Relaxed structures: Fe2Pt2Ni3

In Fe2Pt2Ni3, one Pt atom in 10 was replaced by Zn, Ir or Pb. All runs used one cell of 35 atoms, in which the atoms and the lattice relaxed.

Fe2Pt2Ni3 (I4/mmm), spin-polarized, relaxed in r2SCAN:
{"group": "I4/mmm", "cell": {"a": 2.67, "c": 24.583}, "sites": [["Fe", "4e", 0, 0, 0.2142], ["Ni", "2b", 0, 0, 0.5], ["Ni", "4e", 0, 0, 0.0625], ["Pt", "4e", 0, 0, 0.3618]]}

Zn substituting for Pt in Fe2Pt2Ni3 (I4/mmm), 1 in 10, spin-polarized, relaxed in r2SCAN:
{"group": "I4", "cell": {"a": 5.885, "c": 25.15}, "sites": [["Fe", "2a", 0, 0, 0.1862], ["Fe", "2a", 0, 0, 0.6138], ["Fe", "8c", 0.0992, 0.2994, 0.1138], ["Fe", "8c", 0.1011, 0.2997, 0.6866], ["Ni", "2a", 0, 0, 0.3372], ["Ni", "2a", 0, 0, 0.4632], ["Ni", "2a", 0, 0, 0.901], ["Ni", "8c", 0.0999, 0.3, 0.8374], ["Ni", "8c", 0.1003, 0.3042, 0.9627], ["Ni", "8c", 0.102, 0.299, 0.3999], ["Pt", "2a", 0, 0, 0.7624], ["Pt", "8c", 0.0998, 0.3, 0.2624], ["Pt", "8c", 0.1084, 0.3035, 0.538], ["Zn", "2a", 0, 0, 0.0326]]}

Zn substituting for Pt in Fe2Pt2Ni3 (I4/mmm), 1 in 10, spin-polarized, relaxed in PBEsol:
{"group": "I4", "cell": {"a": 5.821, "c": 24.989}, "sites": [["Fe", "2a", 0, 0, 0.1858], ["Fe", "2a", 0, 0, 0.6141], ["Fe", "8c", 0.0995, 0.2993, 0.114], ["Fe", "8c", 0.1003, 0.2999, 0.6861], ["Ni", "2a", 0, 0, 0.3368], ["Ni", "2a", 0, 0, 0.4638], ["Ni", "2a", 0, 0, 0.9006], ["Ni", "8c", 0.1002, 0.3, 0.8368], ["Ni", "8c", 0.1004, 0.3019, 0.9634], ["Ni", "8c", 0.1012, 0.2995, 0.4001], ["Pt", "2a", 0, 0, 0.7613], ["Pt", "8c", 0.1, 0.3, 0.2614], ["Pt", "8c", 0.1072, 0.3032, 0.5389], ["Zn", "2a", 0, 0, 0.0345]]}

Ir substituting for Pt in Fe2Pt2Ni3 (I4/mmm), 1 in 10, spin-polarized, relaxed in r2SCAN:
{"group": "I4", "cell": {"a": 6.007, "c": 24.247}, "sites": [["Fe", "2a", 0, 0, 0.1843], ["Fe", "2a", 0, 0, 0.6138], ["Fe", "8c", 0.1017, 0.3004, 0.6854], ["Fe", "8c", 0.1033, 0.3045, 0.1137], ["Ir", "2a", 0, 0, 0.0436], ["Ni", "2a", 0, 0, 0.338], ["Ni", "2a", 0, 0, 0.4623], ["Ni", "2a", 0, 0, 0.8993], ["Ni", "8c", 0.0985, 0.2921, 0.9632], ["Ni", "8c", 0.0992, 0.3014, 0.4005], ["Ni", "8c", 0.101, 0.3005, 0.8376], ["Pt", "2a", 0, 0, 0.7613], ["Pt", "8c", 0.1, 0.2999, 0.2614], ["Pt", "8c", 0.1002, 0.3005, 0.5375]]}

Ir substituting for Pt in Fe2Pt2Ni3 (I4/mmm), 1 in 10, spin-polarized, relaxed in PBEsol:
{"group": "I4", "cell": {"a": 5.873, "c": 24.636}, "sites": [["Fe", "2a", 0, 0, 0.1854], ["Fe", "2a", 0, 0, 0.6137], ["Fe", "8c", 0.0991, 0.2999, 0.6855], ["Fe", "8c", 0.1004, 0.3004, 0.1138], ["Ir", "2a", 0, 0, 0.0405], ["Ni", "2a", 0, 0, 0.337], ["Ni", "2a", 0, 0, 0.4634], ["Ni", "2a", 0, 0, 0.8996], ["Ni", "8c", 0.099, 0.2959, 0.9637], ["Ni", "8c", 0.0992, 0.3005, 0.4003], ["Ni", "8c", 0.1003, 0.3003, 0.8369], ["Pt", "2a", 0, 0, 0.7612], ["Pt", "8c", 0.1, 0.3, 0.2611], ["Pt", "8c", 0.1022, 0.3005, 0.5386]]}

Pb substituting for Pt in Fe2Pt2Ni3 (I4/mmm), 1 in 10, spin-polarized, relaxed in r2SCAN:
{"group": "I4", "cell": {"a": 5.965, "c": 25.068}, "sites": [["Fe", "2a", 0, 0, 0.1874], ["Fe", "2a", 0, 0, 0.6157], ["Fe", "8c", 0.1013, 0.2996, 0.6883], ["Fe", "8c", 0.1032, 0.3043, 0.1167], ["Ni", "2a", 0, 0, 0.3368], ["Ni", "2a", 0, 0, 0.4616], ["Ni", "2a", 0, 0, 0.9002], ["Ni", "8c", 0.0986, 0.3, 0.8372], ["Ni", "8c", 0.1036, 0.3152, 0.9594], ["Ni", "8c", 0.1045, 0.2963, 0.398], ["Pb", "2a", 0, 0, 0.0308], ["Pt", "2a", 0, 0, 0.7628], ["Pt", "8c", 0.0938, 0.2996, 0.5387], ["Pt", "8c", 0.1, 0.2999, 0.2629]]}

Pb substituting for Pt in Fe2Pt2Ni3 (I4/mmm), 1 in 10, spin-polarized, relaxed in PBEsol:
{"group": "I4", "cell": {"a": 5.903, "c": 24.865}, "sites": [["Fe", "2a", 0, 0, 0.1867], ["Fe", "2a", 0, 0, 0.6156], ["Fe", "8c", 0.0996, 0.2994, 0.6877], ["Fe", "8c", 0.1049, 0.306, 0.1169], ["Ni", "2a", 0, 0, 0.3362], ["Ni", "2a", 0, 0, 0.4622], ["Ni", "2a", 0, 0, 0.8999], ["Ni", "8c", 0.0991, 0.3002, 0.8366], ["Ni", "8c", 0.1031, 0.2977, 0.3983], ["Ni", "8c", 0.1042, 0.312, 0.9604], ["Pb", "2a", 0, 0, 0.0332], ["Pt", "2a", 0, 0, 0.762], ["Pt", "8c", 0.0937, 0.2996, 0.5394], ["Pt", "8c", 0.0999, 0.2998, 0.2618]]}
